Relaxed structures: SiSn

Biaxial strain was applied to SiSn in the (001) plane. Positive strain is tensile. The atoms and the rest of the lattice relaxed, so that the only stress is the imposed one.

SiSn (Pmma), -1.5% biaxial strain in the (001) plane, relaxed in PBE:
{"group": "Pmma", "cell": {"a": 4.147, "b": 4.236, "c": 6.2}, "sites": [["Si", "2e", 0.25, 0, 0.6034], ["Sn", "2f", 0.25, 0.5, 0.8496]]}

SiSn (Pmma), -0.75% biaxial strain in the (001) plane, relaxed in PBE:
{"group": "Pmma", "cell": {"a": 4.179, "b": 4.268, "c": 6.16}, "sites": [["Si", "2e", 0.25, 0, 0.6035], ["Sn", "2f", 0.25, 0.5, 0.8497]]}

SiSn (Pmma), +0.75% biaxial strain in the (001) plane, relaxed in PBE:
{"group": "Pmma", "cell": {"a": 4.242, "b": 4.333, "c": 6.084}, "sites": [["Si", "2e", 0.25, 0, 0.6037], ["Sn", "2f", 0.25, 0.5, 0.8497]]}

SiSn (Pmma), +1.5% biaxial strain in the (001) plane, relaxed in PBE:
{"group": "Pmma", "cell": {"a": 4.273, "b": 4.365, "c": 6.046}, "sites": [["Si", "2e", 0.25, 0, 0.6037], ["Sn", "2f", 0.25, 0.5, 0.8496]]}

SiSn (Pmma), +1.5% biaxial strain in the (001) plane, other dimensions held, relaxed in PBE:
{"group": "Pmma", "cell": {"a": 4.273, "b": 4.365, "c": 6.119}, "sites": [["Si", "2e", 0.25, 0, 0.6039], ["Sn", "2f", 0.25, 0.5, 0.8499]]}
